Computed properties of Ba4Mg8SnBiAs6 (I-42m)

This crystal was derived from Ba2Ag4BiAs3 (P-4m2) by replacing 50% of the Bi by Sn in an ordered pattern, then replacing Ag by Mg.

The geometry is from r2SCAN (VASP, 520 eV cutoff) under symmetry constraints. Values from PBEsol (GPAW) and the machine-learned potential PET-OMat-S follow a separate relaxation.

Computing times, on virtual CPUs of a shared Intel Xeon server
Method | k-points | One run
r2SCAN (VASP) | 5×5×5 | not given
PBEsol (GPAW) | 5×5×5 | 7.6 min on 8 CPUs
PET-OMat-S | n/a | under 1 s on 1 CPU
One run is the wall time to compute the 20-atom cell from scratch, at fixed geometry with those k-points, plus any analysis of its bands, orbitals and charges, which differs between methods.

The cell's proportions changed by 24% as it relaxed. The density of states is a broadened average over interpolated bands, and can be 20% or more from the value at the Fermi level itself.

The crystal is tetragonal (I-42m). Its primitive cell in fractional coordinates:
a, b, c = 7.274, 7.274, 11.288 Å; α, β, γ = 108.79°, 108.79°, 90°
As 0.25 0.25 0.5
As 0.75 0.75 0.5
As 0.6962 0.1962 0.891
As 0.1948 0.6948 0.891
As 0.8038 0.8052 0.109
As 0.3052 0.3038 0.109
Mg 0 0 0
Mg 0.5 0.5 0
Mg 0.9991 0.4991 0.9982
Mg 0.5009 0.0009 0.0018
Mg 0.5579 0.0579 0.6218
Mg 0.064 0.564 0.6218
Mg 0.9421 0.936 0.3782
Mg 0.436 0.4421 0.3782
Ba 0.3798 0.8798 0.268
Ba 0.8882 0.3882 0.268
Ba 0.1202 0.1118 0.732
Ba 0.6118 0.6202 0.732
Sn 0.25 0.75 0.5
Bi 0.75 0.25 0.5

Property | Method and value
Formation energy (eV/atom) | r2SCAN gives −0.749, PBEsol gives −0.636, PET-OMat-S gives −0.633
Volume per atom (Å³) | r2SCAN gives 26.58, PBEsol gives 26.03, PET-OMat-S gives 27.10
Bulk modulus (GPa) | PET-OMat-S gives 39
Density of states within 0.4 eV of E_F (states/eV per atom) | r2SCAN gives 0.41, PBEsol gives 0.47

It has no band gap in r2SCAN. GAM in the program VASP disagrees on the formation energy, giving −0.165 eV/atom.

At 0 K, PET-OMat-S finds no imaginary vibration in a supercell of 80 atoms.